Computed properties of Cs2TaOCl5 (I4mm)

The starting structure is a calculated one from the Alexandria database (agm005167632).

How was it computed?
HSE06: hybrid DFT (VASP), gave the structure
G0W0@HSE06: many-body GW (VASP), at the HSE06 geometry
r2SCAN: meta-GGA DFT (VASP), relaxed for itself

Computing times, on virtual CPUs of a shared Intel Xeon server
Method | k-points | One run
HSE06 (VASP) | 2×2×2 | not given
r2SCAN (VASP) | 5×5×5 | not given
rSCAN (Quantum ESPRESSO) | 5×5×5 | 25 min on 4 CPUs
DD-RSH-CAM (VASP) | 3×3×3 | not given
G0W0@HSE06 (VASP) | 2×2×2 | not given
evGW0@PBEsol (VASP) | 2×2×2 | not given
One run is the wall time to compute the 9-atom cell from scratch, at fixed geometry with those k-points, plus any analysis of its bands, orbitals and charges, which differs between methods. One run of DD-RSH-CAM (VASP) leaves out the run for its permittivity. Semilocal runs correct the energies, forces and stresses of HSE06 (VASP) for a coarse k-mesh, and a single run's time leaves them out.

The G0W0@HSE06 gap is rough, as its basis and k-mesh aren't fully converged. The HSE06 k-mesh is coarse, which can put its gap about 0.05 eV off.

What does the calculation predict?
Property | HSE06 | G0W0@HSE06 | r2SCAN
Band gap (eV) | 4.15 | 6.11 | 3.14
Formation energy (eV/atom) | −2.014 | n/a | −2.174
Volume per atom (Å³) | 31.75 | n/a | 30.33
Harmonic-mean electron mass (m_e) | 1.776 | n/a | n/a
Harmonic-mean hole mass (m_e) | 2.20 | n/a | 1.99

In HSE06 the gap is indirect; the valence edge is mainly Cl p; the conduction edge is mainly Ta d. The self-consistent evGW0@PBEsol in the program VASP gives a band gap of 6.12 eV. Local-orbital LDA in the program SIESTA disagrees on the volume per atom, giving 25.96 Å³.

What is known of its stability?
At 0 K, PBEsol in the program VASP finds a vibration that is very soft or unstable.

Where are the atoms?
data_Cs2TaOCl5
_symmetry_space_group_name_H-M 'I4mm'
_symmetry_Int_Tables_number 107
_cell_length_a 7.192
_cell_length_b 7.192
_cell_length_c 11.047
_cell_angle_alpha 90
_cell_angle_beta 90
_cell_angle_gamma 90
loop_
_atom_site_label
_atom_site_fract_x
_atom_site_fract_y
_atom_site_fract_z
O1 0 0 0.0736
Cl1 0 0 0.4701
Cl2 0.2353 0.2353 0.2514
Cs1 0 0.5 0.0001
Ta1 0 0 0.2309